Relaxed structures: Sn3Sb2Se6

In Sn3Sb2Se6, a fraction x of the Sb atoms was replaced by Bi. Every composition used one cell of 11 atoms with 2 of these sites, and the atoms and the lattice relaxed.

Sn3Sb2Se6 (P-31m), relaxed in r2SCAN-L (VASP):
{"group": "P-31m", "cell": {"a": 7.1, "c": 7.371}, "sites": [["Sb", "2c", "1/3", "2/3", 0], ["Se", "6k", 0, 0.3467, 0.7621], ["Sn", "1a", 0, 0, 0], ["Sn", "2d", "1/3", "2/3", 0.5]]}

Sn3Sb2Se6 (P-31m), relaxed in r2SCAN+rVV10 (our DFT code):
{"group": "P-31m", "cell": {"a": 7.014, "c": 7.329}, "sites": [["Sb", "2c", "1/3", "2/3", 0], ["Se", "6k", 0, 0.344, 0.7598], ["Sn", "1a", 0, 0, 0], ["Sn", "2d", "1/3", "2/3", 0.5]]}

Sn3Sb2Se6 (P-31m), relaxed in HSEsol+SOC (our DFT code):
{"group": "P-31m", "cell": {"a": 6.985, "c": 7.273}, "sites": [["Sb", "2c", "1/3", "2/3", 0], ["Se", "6k", 0, 0.3474, 0.7613], ["Sn", "1a", 0, 0, 0], ["Sn", "2d", "1/3", "2/3", 0.5]]}

Sn3Sb2Se6 (P-31m), relaxed in HSE06 (our DFT code):
{"group": "P-31m", "cell": {"a": 7.084, "c": 7.336}, "sites": [["Sb", "2c", "1/3", "2/3", 0], ["Se", "6k", 0, 0.3494, 0.7634], ["Sn", "1a", 0, 0, 0], ["Sn", "2d", "1/3", "2/3", 0.5]]}

Sn3Sb2Se6 (P-31m), relaxed in LDA (CP2K):
{"group": "P-31m", "cell": {"a": 6.915, "c": 7.243}, "sites": [["Sb", "2c", "1/3", "2/3", 0], ["Se", "6k", 0, 0.3401, 0.7583], ["Sn", "1a", 0, 0, 0], ["Sn", "2d", "1/3", "2/3", 0.5]]}

Sn3BiSbSe6 (P312), unstable to distortion according to a learned potential, relaxed in PBEsol (our DFT code):
{"group": "P312", "cell": {"a": 7.015, "c": 7.291}, "sites": [["Bi", "1c", "1/3", "2/3", 0], ["Sb", "1e", "2/3", "1/3", 0], ["Se", "6l", 0.3417, 0.0055, 0.7573], ["Sn", "1a", 0, 0, 0], ["Sn", "1d", "1/3", "2/3", 0.5], ["Sn", "1f", "2/3", "1/3", 0.5]]}

Sn3BiSbSe6 (P312), unstable to distortion according to a learned potential, relaxed in r2SCAN-L (VASP):
{"group": "P312", "cell": {"a": 7.143, "c": 7.379}, "sites": [["Bi", "1c", "1/3", "2/3", 0], ["Sb", "1e", "2/3", "1/3", 0], ["Se", "6l", 0.3456, 0.0051, 0.7597], ["Sn", "1a", 0, 0, 0], ["Sn", "1d", "1/3", "2/3", 0.5], ["Sn", "1f", "2/3", "1/3", 0.5]]}

Sn3BiSbSe6 (P312), unstable to distortion according to a learned potential, relaxed in r2SCAN+rVV10 (our DFT code):
{"group": "P312", "cell": {"a": 7.052, "c": 7.336}, "sites": [["Bi", "1c", "1/3", "2/3", 0], ["Sb", "1e", "2/3", "1/3", 0], ["Se", "6l", 0.3426, 0.005, 0.7575], ["Sn", "1a", 0, 0, 0], ["Sn", "1d", "1/3", "2/3", 0.5], ["Sn", "1f", "2/3", "1/3", 0.5]]}

Sn3BiSbSe6 (P312), unstable to distortion according to a learned potential, relaxed in HSEsol+SOC (our DFT code):
{"group": "P312", "cell": {"a": 7.014, "c": 7.277}, "sites": [["Bi", "1c", "1/3", "2/3", 0], ["Sb", "1e", "2/3", "1/3", 0], ["Se", "6l", 0.3459, 0.0071, 0.7575], ["Sn", "1a", 0, 0, 0], ["Sn", "1d", "1/3", "2/3", 0.5], ["Sn", "1f", "2/3", "1/3", 0.5]]}

Sn3BiSbSe6 (P312), unstable to distortion according to a learned potential, relaxed in HSE06 (our DFT code):
{"group": "P312", "cell": {"a": 7.123, "c": 7.348}, "sites": [["Bi", "1c", "1/3", "2/3", 0], ["Sb", "1e", "2/3", "1/3", 0], ["Se", "6l", 0.3483, 0.0053, 0.7609], ["Sn", "1a", 0, 0, 0], ["Sn", "1d", "1/3", "2/3", 0.5], ["Sn", "1f", "2/3", "1/3", 0.5]]}

Sn3BiSbSe6 (P312), unstable to distortion according to a learned potential, relaxed in LDA (CP2K):
{"group": "P312", "cell": {"a": 6.953, "c": 7.253}, "sites": [["Bi", "1c", "1/3", "2/3", 0], ["Sb", "1e", "2/3", "1/3", 0], ["Se", "6l", 0.3387, 0.0053, 0.756], ["Sn", "1a", 0, 0, 0], ["Sn", "1d", "1/3", "2/3", 0.5], ["Sn", "1f", "2/3", "1/3", 0.5]]}

Sn3Bi2Se6 (P-31m), relaxed in r2SCAN+rVV10 (our DFT code):
{"group": "P-31m", "cell": {"a": 7.09, "c": 7.342}, "sites": [["Bi", "2c", "1/3", "2/3", 0], ["Se", "6k", 0, 0.3367, 0.755], ["Sn", "1a", 0, 0, 0], ["Sn", "2d", "1/3", "2/3", 0.5]]}

Sn3Bi2Se6 (P-31m), relaxed in HSEsol+SOC (our DFT code):
{"group": "P-31m", "cell": {"a": 7.043, "c": 7.281}, "sites": [["Bi", "2c", "1/3", "2/3", 0], ["Se", "6k", 0, 0.3379, 0.7535], ["Sn", "1a", 0, 0, 0], ["Sn", "2d", "1/3", "2/3", 0.5]]}

Sn3Bi2Se6 (P-31m), relaxed in HSE06 (our DFT code):
{"group": "P-31m", "cell": {"a": 7.161, "c": 7.358}, "sites": [["Bi", "2c", "1/3", "2/3", 0], ["Se", "6k", 0, 0.3421, 0.7583], ["Sn", "1a", 0, 0, 0], ["Sn", "2d", "1/3", "2/3", 0.5]]}
